Relaxed structures: PdO

In PdO, every Pd atom was replaced by Ni or Pt. Each began in the structure of PdO, and the atoms and the lattice relaxed within its symmetry.

PdO (P42/mmc), relaxed in AM05 (Quantum ESPRESSO):
{"group": "P4_2/mmc", "cell": {"a": 3.051, "c": 5.362}, "sites": [["O", "2e", 0, 0, 0.25], ["Pd", "2c", 0, 0.5, 0]]}

PtO (P42/mmc), relaxed in AM05 (Quantum ESPRESSO):
{"group": "P4_2/mmc", "cell": {"a": 3.106, "c": 5.272}, "sites": [["O", "2e", 0, 0, 0.25], ["Pt", "2c", 0, 0.5, 0]]}

PtO (P42/mmc), held on the lattice of PdO, relaxed in r2SCAN (VASP):
{"group": "P4_2/mmc", "cell": {"a": 3.056, "c": 5.373}, "sites": [["O", "2e", 0, 0, 0.25], ["Pt", "2c", 0, 0.5, 0]]}

PtO (P42/mmc), held on the lattice of PdO, relaxed in PBEsol (GPAW):
{"group": "P4_2/mmc", "cell": {"a": 3.044, "c": 5.365}, "sites": [["O", "2e", 0, 0, 0.25], ["Pt", "2c", 0, 0.5, 0]]}

PtO (P42/mmc), held on the lattice of PdO, relaxed in AM05 (Quantum ESPRESSO):
{"group": "P4_2/mmc", "cell": {"a": 3.051, "c": 5.362}, "sites": [["O", "2e", 0, 0, 0.25], ["Pt", "2c", 0, 0.5, 0]]}
